Monoclinic MgBePN3 from first principles

This crystal was modelled from Mg2PN3 (Cmc21) by replacing 50% of the Mg by Be in an ordered pattern.

We optimised the atoms and lattice with plane-wave r2SCAN in VASP, keeping the symmetry. For comparison we relaxed it with PBEsol (VASP).

Computing times, on virtual CPUs of a shared Intel Xeon server
Method | k-points | One run
r2SCAN (VASP) | 5×5×5 | not given
PBEsol (VASP) | 5×5×5 | not given
TASK (GPAW) | 5×5×5 | 8.1 min on 2 CPUs
sX-LDA (VASP) | 3×3×3 | not given
HSE06 (Quantum ESPRESSO) | 3×3×3 | not given
HSE06+BSE (VASP) | 6×6×7 | not given
One run is the wall time to compute the 12-atom cell from scratch, at fixed geometry with those k-points, plus any analysis of its bands, orbitals and charges, which differs between methods. The time of a method with +BSE in its name includes its semilocal bands and screening, but not the run whose gap it borrows.

The formation energy's elemental references include orthorhombic P. The thermal expansion is from quasi-harmonic theory to first order, for the perfect crystal. Against 85 measured crystals, PBEsol's mean coefficient was typically 8% off in insulators and 12% in metals, mostly too low, and one time in ten a quarter off or more. The phonons were computed in supercells, with k-meshes of their own.

The crystal is monoclinic (Cm). Its primitive cell in extended XYZ format, in Å:
12
Lattice="4.5558 -2.6323 -0.0387 4.5558 2.6323 0.0387 0 0.0647 4.721" pbc="T T T"
N 4.556 -0.695 0.619
N 4.556 0.687 2.975
N 5.871 -1.57 2.831
N 3.158 1.666 0.256
N 3.241 -1.57 2.831
N 5.954 1.666 0.256
Be 1.562 0.869 4.519
Be 7.55 0.869 4.519
Mg 7.58 -0.799 2.252
Mg 1.532 -0.799 2.252
P 4.556 -0.841 2.33
P 4.556 0.932 4.634

Band gap (eV): r2SCAN gives 4.53, PBEsol gives 3.76
Formation energy (eV/atom): r2SCAN gives −1.091, PBEsol gives −1.003
Volume per atom (Å³): r2SCAN gives 9.43, PBEsol gives 9.46
Mean linear thermal expansion coefficient at 300 K (10⁻⁶/K): PBEsol gives 7.15

In r2SCAN the gap is indirect; the valence edge is mainly N p. Excitons were added by the Bethe-Salpeter equation (HSE06+BSE, in VASP), on PBEsol bands moved rigidly to the gap of HSE06. The equation's k-mesh and limited bands can put its refractive index 5% off, or 10% near the absorption edge. HSE06's gap is often 1 to 3 eV too narrow in a wide-gap crystal, and about 1 eV in a thin film, which puts the excitons too low by as much, and an index up to 15% too high. In HSE06+BSE, the mean refractive index at 589 nm is 2.15.

At 0 K, r2SCAN finds no imaginary vibration at the zone centre. Its r2SCAN energy of mixing from Mg2PN3 and Be2PN3 in the Cmc21 structure is +116 meV/atom.